Relaxed structures: Ni2B

In Ni2B, one Ni atom in 16 was replaced by Cu, Zn or Pt. All runs used one cell of 24 atoms, in which the atoms and the lattice relaxed.

Cu substituting for Ni in Ni2B (I4/mcm), 1 in 16, relaxed in r2SCAN (VASP):
{"group": "Imm2", "cell": {"a": 7.01, "b": 8.433, "c": 6.966}, "sites": [["B", "8e", 0.2437, 0.1302, 0.7481], ["B", "8e", 0.2492, 0.1243, 0.2496], ["Cu", "2b", 0, 0.5, 0.3356], ["Ni", "2a", 0, 0, 0.3302], ["Ni", "2a", 0, 0, 0.6689], ["Ni", "2b", 0, 0.5, 0.6734], ["Ni", "4c", 0.1693, 0.5, 0.0037], ["Ni", "4c", 0.1694, 0, 0.9976], ["Ni", "4d", 0, 0.2509, 0.8323], ["Ni", "4d", 0, 0.2515, 0.1694], ["Ni", "8e", 0.1687, 0.2501, 0.4988]]}

Zn substituting for Ni in Ni2B (I4/mcm), 1 in 16, relaxed in r2SCAN (VASP):
{"group": "Imm2", "cell": {"a": 7.06, "b": 8.447, "c": 6.966}, "sites": [["B", "8e", 0.2369, 0.1361, 0.7455], ["B", "8e", 0.2482, 0.1227, 0.2493], ["Ni", "2a", 0, 0, 0.3297], ["Ni", "2a", 0, 0, 0.6689], ["Ni", "2b", 0, 0.5, 0.6761], ["Ni", "4c", 0.1693, 0, 0.9955], ["Ni", "4c", 0.1701, 0.5, 0.0077], ["Ni", "4d", 0, 0.2526, 0.8338], ["Ni", "4d", 0, 0.2533, 0.1709], ["Ni", "8e", 0.1686, 0.2505, 0.497], ["Zn", "2b", 0, 0.5, 0.342]]}

Pt substituting for Ni in Ni2B (I4/mcm), 1 in 16, relaxed in r2SCAN (VASP):
{"group": "Imm2", "cell": {"a": 7.029, "b": 8.537, "c": 7.036}, "sites": [["B", "8e", 0.2422, 0.1328, 0.7466], ["B", "8e", 0.2486, 0.1231, 0.2512], ["Ni", "2a", 0, 0, 0.336], ["Ni", "2a", 0, 0, 0.6716], ["Ni", "2b", 0, 0.5, 0.6786], ["Ni", "4c", 0.1665, 0, 0.0036], ["Ni", "4c", 0.173, 0.5, 0.9966], ["Ni", "4d", 0, 0.2403, 0.1656], ["Ni", "4d", 0, 0.2508, 0.8303], ["Ni", "8e", 0.1704, 0.2496, 0.5001], ["Pt", "2b", 0, 0.5, 0.33]]}

Pt substituting for Ni in Ni2B (I4/mcm), 1 in 16, relaxed in PBEsol (VASP):
{"group": "Imm2", "cell": {"a": 7.013, "b": 8.521, "c": 7.022}, "sites": [["B", "8e", 0.2426, 0.1324, 0.7467], ["B", "8e", 0.2488, 0.1233, 0.2512], ["Ni", "2a", 0, 0, 0.3359], ["Ni", "2a", 0, 0, 0.6713], ["Ni", "2b", 0, 0.5, 0.6783], ["Ni", "4c", 0.1665, 0, 0.0034], ["Ni", "4c", 0.1726, 0.5, 0.9968], ["Ni", "4d", 0, 0.2407, 0.1655], ["Ni", "4d", 0, 0.2507, 0.8304], ["Ni", "8e", 0.1701, 0.2497, 0.5], ["Pt", "2b", 0, 0.5, 0.3305]]}
